Relaxed structures: W7MoN8

One point defect at a time was put into W7MoN8: Mo-on-W antisite (site 3 of 4); W vacancy (site 4 of 4). The perfect cell has 32 atoms. Its lattice was held, and the atoms relaxed.

W7MoN8 (P2), relaxed in r2SCAN:
{"group": "P2", "cell": {"a": 5.698, "b": 4.94, "c": 6.45, "beta": 116.21}, "sites": [["Mo", "1c", 0.5, 0.4945, 0], ["N", "2e", 0.1198, 0.3325, 0.7441], ["N", "2e", 0.1234, 0.8324, 0.2468], ["N", "2e", 0.3721, 0.8362, 0.744], ["N", "2e", 0.3756, 0.3325, 0.2557], ["W", "1a", 0, 0.4958, 0], ["W", "1b", 0, 0.0022, 0.5], ["W", "1d", 0.5, 0.0023, 0.5], ["W", "2e", 0.2511, 0.4989, 0.502], ["W", "2e", 0.2525, 0.0035, 0.9999]]}

W7MoN8 (P2), relaxed in PBEsol:
{"group": "P2", "cell": {"a": 5.679, "b": 4.922, "c": 6.411, "beta": 116.29}, "sites": [["Mo", "1c", 0.5, 0.4977, 0], ["N", "2e", 0.1208, 0.3323, 0.7458], ["N", "2e", 0.1236, 0.8327, 0.2474], ["N", "2e", 0.3731, 0.8361, 0.7458], ["N", "2e", 0.3749, 0.3322, 0.2541], ["W", "1a", 0, 0.4975, 0], ["W", "1b", 0, 0.0013, 0.5], ["W", "1d", 0.5, 0.0015, 0.5], ["W", "2e", 0.2511, 0.4991, 0.502], ["W", "2e", 0.252, 0.0019, 0.9999]]}

A neutral Mo-on-W antisite (site 3 of 4) in W7MoN8 (P2), 32-atom cell, relaxed in r2SCAN:
32
Lattice="2.8491 -5.7866 0 5.6981 0 4.9399 -5.6981 0 4.9399" pbc="T T T"
W 1.416 -2.891 0.009
N 1.436 -4.298 1.645
N 1.409 -1.483 1.644
W 2.843 -5.784 2.449
W 0.001 -2.904 2.465
W 2.856 -2.872 2.461
N 2.855 -4.353 4.107
N -0.001 -4.302 4.135
N 5.701 -4.342 4.143
N -2.855 -1.489 4.127
N 2.854 -1.495 4.135
N 0.001 -1.432 4.113
W 4.281 -2.897 4.948
W -1.436 -0.001 4.949
W -1.423 -5.784 4.958
W -1.422 -2.889 4.96
W 1.422 -2.895 4.961
W 1.449 -0.001 4.957
W 4.261 0 4.968
N -1.457 -4.341 6.57
N 1.456 -4.347 6.569
N 4.265 -4.302 6.584
N 4.286 -1.49 6.585
N -1.425 -1.441 6.575
N 1.425 -1.445 6.573
Mo -0.008 -5.763 7.385
Mo 0.003 -2.912 7.388
W 2.841 -2.892 7.399
W 0.006 -0.015 7.392
Mo 2.855 -0.006 7.383
N 2.843 -4.348 9.053
N -0.002 -1.387 9.07

A neutral Mo-on-W antisite (site 3 of 4) in W7MoN8 (P2), 32-atom cell, relaxed in PBEsol:
32
Lattice="2.8397 -5.7473 0 5.6794 0 4.9222 -5.6794 0 4.9222" pbc="T T T"
N 1.43 -4.282 1.638
N 1.406 -1.465 1.637
W 2.836 -5.745 2.45
W 0 -2.885 2.458
W 2.845 -2.855 2.454
N 0 -4.282 4.118
N 2.845 -4.318 4.096
N 5.681 -4.314 4.126
N -2.845 -1.47 4.113
N 2.844 -1.469 4.117
N 0 -1.426 4.1
W -1.418 -5.746 4.932
W -1.418 -2.872 4.937
W 1.419 -2.874 4.937
W 4.267 -2.875 4.926
W 7.091 -2.873 4.926
W -1.43 0 4.926
W 1.438 -0.001 4.931
W 4.25 -0.001 4.938
N -1.446 -4.313 6.55
N 1.446 -4.314 6.548
N 4.251 -4.282 6.559
N 4.272 -1.466 6.56
N -1.42 -1.433 6.552
N 1.421 -1.433 6.551
Mo -0.004 -5.728 7.37
Mo 0.001 -2.89 7.371
W 2.833 -2.87 7.376
W 0.003 -0.014 7.371
Mo 2.843 -0.004 7.372
N 2.835 -4.318 9.021
N 0 -1.393 9.035

A neutral W vacancy (site 4 of 4) in W7MoN8 (P2), 32-atom cell, relaxed in r2SCAN:
{"group": "C2", "cell": {"a": 11.396, "b": 9.88, "c": 6.45, "beta": 116.21}, "sites": [["Mo", "4c", 0.2465, 0.7492, 0.0006], ["N", "4c", 0.0592, 0.3325, 0.7413], ["N", "4c", 0.0611, 0.583, 0.2475], ["N", "4c", 0.0625, 0.0856, 0.2392], ["N", "4c", 0.0627, 0.833, 0.7595], ["N", "4c", 0.1854, 0.5814, 0.7469], ["N", "4c", 0.1868, 0.833, 0.2598], ["N", "4c", 0.19, 0.3342, 0.2543], ["N", "4c", 0.1913, 0.084, 0.7569], ["W", "2a", 0, 0.2498, 0], ["W", "2a", 0, 0.7494, 0], ["W", "2b", 0, 0.4994, 0.5], ["W", "4c", 0.1198, 0.0026, 0.981], ["W", "4c", 0.1233, 0.7517, 0.5016], ["W", "4c", 0.1241, 0.2485, 0.5012], ["W", "4c", 0.1263, 0.4999, 0.003], ["W", "4c", 0.2482, 0.9993, 0.4937]]}

A neutral W vacancy (site 4 of 4) in W7MoN8 (P2), 32-atom cell, relaxed in PBEsol:
{"group": "C2", "cell": {"a": 11.359, "b": 9.844, "c": 6.411, "beta": 116.29}, "sites": [["Mo", "4c", 0.247, 0.7494, 0.0006], ["N", "4c", 0.06, 0.3322, 0.7432], ["N", "4c", 0.0612, 0.583, 0.2481], ["N", "4c", 0.0625, 0.0855, 0.2407], ["N", "4c", 0.0625, 0.8332, 0.7574], ["N", "4c", 0.1861, 0.5816, 0.7498], ["N", "4c", 0.1862, 0.8333, 0.2572], ["N", "4c", 0.1902, 0.3341, 0.2546], ["N", "4c", 0.1906, 0.0838, 0.7547], ["W", "2a", 0, 0.2502, 0], ["W", "2a", 0, 0.7496, 0], ["W", "2b", 0, 0.4989, 0.5], ["W", "4c", 0.1201, 0.0023, 0.9813], ["W", "4c", 0.123, 0.7516, 0.5012], ["W", "4c", 0.1244, 0.2484, 0.5013], ["W", "4c", 0.1263, 0.4996, 0.0032], ["W", "4c", 0.2482, 0.9998, 0.4935]]}
